Computed properties of Nb2Mo2CO3 (P3m1)

This crystal was derived from Nb2Mo2CN3 (P3m1; itself made from MoN by substitution) by replacing N by O.

How was it computed?
We optimised the atoms and lattice with plane-wave PBEsol in GPAW, keeping the symmetry. For comparison we relaxed it with the machine-learned potential PET-MAD-S 1.6 and rev-vdW-DF2 (VASP).

Computing times, on virtual CPUs of a shared server
Method | k-points | One run
PBEsol (GPAW) | 16×16×4 | 2.2 min on 8 CPUs
rev-vdW-DF2 (VASP) | 16×16×4 | not given
SCAN (VASP) | 16×16×4 | not given
PET-MAD-S 1.6 | n/a | under 1 s on 1 CPU
One run is the wall time to compute the 8-atom cell from scratch, at fixed geometry with those k-points, plus any analysis of its bands, orbitals and charges, which differs between methods.

A machine-learned potential finds that this structure, once disturbed, distorts and gains at least 92 meV per atom. The density of states is a broadened average over interpolated bands, and can be 20% or more from the value at the Fermi level itself. The formation energy's elemental references include diamond-cubic C.

Where are the atoms?
The crystal is trigonal (P3m1). Its primitive cell in fractional coordinates:
a, b, c = 2.834, 2.834, 12.395 Å; α, β, γ = 90°, 90°, 120°
C 0 0 0.1351
O 0.6667 0.3333 0.6005
O 0 0 0.3636
O 0.6667 0.3333 0.8837
Nb 0.3333 0.6667 0.491
Nb 0.3333 0.6667 0.0147
Mo 0.3333 0.6667 0.7689
Mo 0.3333 0.6667 0.2425

What does the calculation predict?
Formation energy (eV/atom): PBEsol gives −1.058
Volume per atom (Å³): PBEsol gives 10.77, PET-MAD-S 1.6 gives 10.69, rev-vdW-DF2 gives 11.07
Density of states at E_F (states/eV per atom): PBEsol gives 0.52, rev-vdW-DF2 gives 0.59

It has no band gap in PBEsol, and the states at the Fermi level are mainly Mo d and Nb d.

What is known of its stability?
At 0 K, PET-MAD-S 1.6 finds a vibration that is very soft or unstable.